Relaxed structures: BiSbSe3

In BiSbSe3, every Bi atom was replaced by Sc, Ga, Y or In. Each began in the structure of BiSbSe3, and the atoms and the lattice relaxed within its symmetry.

BiSbSe3 (Immm), unstable to distortion according to a learned potential, relaxed in PBE (VASP):
{"group": "Immm", "cell": {"a": 4.133, "b": 6.027, "c": 22.256}, "sites": [["Bi", "4j", 0, 0.5, 0.0997], ["Sb", "4j", 0, 0.5, 0.3076], ["Se", "2b", 0, 0.5, 0.5], ["Se", "2c", 0, 0, 0.5], ["Se", "4i", 0, 0, 0.1068], ["Se", "4i", 0, 0, 0.306]]}

YSbSe3 (Immm), held on the lattice of BiSbSe3, relaxed in PBE (VASP):
{"group": "Immm", "cell": {"a": 4.133, "b": 6.028, "c": 22.256}, "sites": [["Sb", "4j", 0, 0.5, 0.3092], ["Se", "2b", 0, 0.5, 0.5], ["Se", "2c", 0, 0, 0.5], ["Se", "4i", 0, 0, 0.1089], ["Se", "4i", 0, 0, 0.3203], ["Y", "4j", 0, 0.5, 0.0915]]}
